Ta4VWMn2 (P4/mmm)

This crystal was derived from Ta2WMn (P4/mmm) by making a 1 + 1 superlattice of W and V (001) planes.

r2SCAN: meta-GGA DFT (VASP), gave the structure
PBEsol: plane-wave DFT (VASP), relaxed for itself
SevenNet-0: machine-learned potential, relaxed for itself

Computing times, on virtual CPUs of a shared Intel Xeon server
Method | k-points | One run
r2SCAN (VASP) | 13×13×3 | not given
r2SCAN (GPAW) | 13×13×3 | 4 min on 8 CPUs
PBEsol (VASP) | 13×13×3 | not given
mBEEF (VASP) | 13×13×3 | not given
revTPSS (VASP) | 13×13×3 | not given
SevenNet-0 | n/a | under 1 s on 1 CPU
One run is the wall time to compute the 8-atom cell from scratch, at fixed geometry with those k-points, plus any analysis of its bands, orbitals and charges, which differs between methods.

The properties listed below are for a state with no moment on Mn. The formation energy's elemental references include antiferromagnetic fcc Mn. The density of states is a broadened average over interpolated bands, and can be 20% or more from the value at the Fermi level itself.

Property | Method and value
Formation energy (eV/atom) | r2SCAN gives −0.053, PBEsol gives −0.139, SevenNet-0 gives −0.183
Volume per atom (Å³) | r2SCAN gives 15.28, PBEsol gives 14.95, SevenNet-0 gives 15.29
Bulk modulus (GPa) | SevenNet-0 gives 226
Density of states within 0.4 eV of E_F (states/eV per atom) | r2SCAN gives 0.68, PBEsol gives 0.71

It has no band gap in r2SCAN, and the states at the Fermi level are mainly V d, Mn d and Ta d.

At 0 K, SevenNet-0 finds no imaginary vibration in a supercell of 32 atoms.

The crystal is tetragonal (P4/mmm). Its primitive cell in POSCAR format:
Ta4VWMn2
1.0
3.1113 0 0
0 3.1113 0
0 0 12.624
Mn Ta V W
2 4 1 1
Direct
0.5 0.5 0.2482
0.5 0.5 0.7518
0 0 0.1282
0 0 0.6323
0 0 0.3677
0 0 0.8718
0.5 0.5 0
0.5 0.5 0.5